Relaxed structures: Cu2In

In Cu2In at 6 GPa, every In atom was replaced by Si, Ge or Bi. Each began in the structure of Cu2In, and the atoms and the lattice relaxed at 6 GPa within its symmetry.

Cu2In (P63/mmc), at 6 GPa, relaxed in MS2 (VASP):
{"group": "P6_3/mmc", "cell": {"a": 4.312, "c": 5.174}, "sites": [["Cu", "2a", 0, 0, 0], ["Cu", "2c", "1/3", "2/3", 0.25], ["In", "2d", "1/3", "2/3", 0.75]]}

Cu2Si (P63/mmc), at 6 GPa, relaxed in PBE (VASP):
{"group": "P6_3/mmc", "cell": {"a": 4.062, "c": 5.129}, "sites": [["Cu", "2a", 0, 0, 0], ["Cu", "2c", "1/3", "2/3", 0.25], ["Si", "2d", "1/3", "2/3", 0.75]]}

Cu2Ge (P63/mmc), at 6 GPa, relaxed in PBE (VASP):
{"group": "P6_3/mmc", "cell": {"a": 4.183, "c": 5.226}, "sites": [["Cu", "2a", 0, 0, 0], ["Cu", "2c", "1/3", "2/3", 0.25], ["Ge", "2d", "1/3", "2/3", 0.75]]}

Cu2Bi (P63/mmc), at 6 GPa, relaxed in PBE (VASP):
{"group": "P6_3/mmc", "cell": {"a": 4.681, "c": 5.442}, "sites": [["Bi", "2d", "1/3", "2/3", 0.75], ["Cu", "2a", 0, 0, 0], ["Cu", "2c", "1/3", "2/3", 0.25]]}

Cu2Bi (P63/mmc), at 6 GPa, relaxed in MS2 (VASP):
{"group": "P6_3/mmc", "cell": {"a": 4.598, "c": 5.312}, "sites": [["Bi", "2d", "1/3", "2/3", 0.75], ["Cu", "2a", 0, 0, 0], ["Cu", "2c", "1/3", "2/3", 0.25]]}
